Relaxed structures: NbPt4SSe9

In NbPt4SSe9, every Nb atom was replaced by Ti, Sn or Ta. Each began in the structure of NbPt4SSe9, and the atoms and the lattice relaxed within its symmetry.

TiPt4SSe9 (P3m1), relaxed in rev-vdW-DF2 (VASP):
{"group": "P3m1", "cell": {"a": 3.725, "c": 26.104}, "sites": [["Pt", "1b", "1/3", "2/3", 0.4062], ["Pt", "1b", "1/3", "2/3", 0.6017], ["Pt", "1b", "1/3", "2/3", 0.7978], ["Pt", "1b", "1/3", "2/3", 0.9941], ["S", "1a", 0, 0, 0.1492], ["Se", "1a", 0, 0, 0.3553], ["Se", "1a", 0, 0, 0.551], ["Se", "1a", 0, 0, 0.747], ["Se", "1a", 0, 0, 0.9438], ["Se", "1c", "2/3", "1/3", 0.0451], ["Se", "1c", "2/3", "1/3", 0.2546], ["Se", "1c", "2/3", "1/3", 0.4566], ["Se", "1c", "2/3", "1/3", 0.6525], ["Se", "1c", "2/3", "1/3", 0.8485], ["Ti", "1b", "1/3", "2/3", 0.1965]]}

SnPt4SSe9 (P3m1), relaxed in rev-vdW-DF2 (VASP):
{"group": "P3m1", "cell": {"a": 3.782, "c": 26.006}, "sites": [["Pt", "1b", "1/3", "2/3", 0.4135], ["Pt", "1b", "1/3", "2/3", 0.6053], ["Pt", "1b", "1/3", "2/3", 0.7966], ["Pt", "1b", "1/3", "2/3", 0.9881], ["S", "1a", 0, 0, 0.138], ["Se", "1a", 0, 0, 0.3635], ["Se", "1a", 0, 0, 0.5555], ["Se", "1a", 0, 0, 0.7468], ["Se", "1a", 0, 0, 0.9388], ["Se", "1c", "2/3", "1/3", 0.038], ["Se", "1c", "2/3", "1/3", 0.2572], ["Se", "1c", "2/3", "1/3", 0.4629], ["Se", "1c", "2/3", "1/3", 0.655], ["Se", "1c", "2/3", "1/3", 0.8463], ["Sn", "1b", "1/3", "2/3", 0.1946]]}

TaPt4SSe9 (P3m1), relaxed in rev-vdW-DF2 (VASP):
{"group": "P3m1", "cell": {"a": 3.706, "c": 26.69}, "sites": [["Pt", "1b", "1/3", "2/3", 0.41], ["Pt", "1b", "1/3", "2/3", 0.6038], ["Pt", "1b", "1/3", "2/3", 0.7971], ["Pt", "1b", "1/3", "2/3", 0.991], ["S", "1a", 0, 0, 0.1444], ["Se", "1a", 0, 0, 0.3597], ["Se", "1a", 0, 0, 0.5537], ["Se", "1a", 0, 0, 0.747], ["Se", "1a", 0, 0, 0.9413], ["Se", "1c", "2/3", "1/3", 0.0412], ["Se", "1c", "2/3", "1/3", 0.2547], ["Se", "1c", "2/3", "1/3", 0.4597], ["Se", "1c", "2/3", "1/3", 0.6538], ["Se", "1c", "2/3", "1/3", 0.8471], ["Ta", "1b", "1/3", "2/3", 0.1954]]}
